Relaxed structures: Ta3AlC2

Biaxial strain was applied to Ta3AlC2 in the (10-10) plane. Positive strain is tensile. The atoms and the rest of the lattice relaxed, so that the only stress is the imposed one.

Ta3AlC2 (P63/mmc), -1.5% biaxial strain in the (10-10) plane, relaxed in PBEsol (VASP):
{"group": "Cmcm", "cell": {"a": 3.029, "b": 5.375, "c": 18.858}, "sites": [["Al", "4c", 0, 0.0073, 0.75], ["C", "8f", 0, 0.3315, 0.0688], ["Ta", "4a", 0, 0, 0], ["Ta", "8f", 0, 0.3369, 0.6349]]}

Ta3AlC2 (P63/mmc), -0.75% biaxial strain in the (10-10) plane, relaxed in PBEsol (VASP):
{"group": "Cmcm", "cell": {"a": 3.052, "b": 5.35, "c": 19.001}, "sites": [["Al", "4c", 0, 0.0035, 0.75], ["C", "8f", 0, 0.3325, 0.0686], ["Ta", "4a", 0, 0, 0], ["Ta", "8f", 0, 0.335, 0.6344]]}

Ta3AlC2 (P63/mmc), +0.75% biaxial strain in the (10-10) plane, relaxed in PBEsol (VASP):
{"group": "Cmcm", "cell": {"a": 3.099, "b": 5.306, "c": 19.289}, "sites": [["Al", "4c", 0, 0.0032, 0.25], ["C", "8f", 0, 0.3342, 0.0682], ["Ta", "4a", 0, 0, 0], ["Ta", "8f", 0, 0.3318, 0.6335]]}

Ta3AlC2 (P63/mmc), +1.5% biaxial strain in the (10-10) plane, relaxed in PBEsol (VASP):
{"group": "Cmcm", "cell": {"a": 3.122, "b": 5.286, "c": 19.432}, "sites": [["Al", "4c", 0, 0.0061, 0.25], ["C", "8f", 0, 0.3349, 0.0679], ["Ta", "4a", 0, 0, 0], ["Ta", "8f", 0, 0.3303, 0.633]]}

Ta3AlC2 (P63/mmc), +1.5% biaxial strain in the (10-10) plane, other dimensions held, relaxed in PBEsol (VASP):
{"group": "Cmcm", "cell": {"a": 3.122, "b": 5.327, "c": 19.432}, "sites": [["Al", "4c", 0, 0.0039, 0.25], ["C", "8f", 0, 0.3344, 0.0679], ["Ta", "4a", 0, 0, 0], ["Ta", "8f", 0, 0.3314, 0.6328]]}
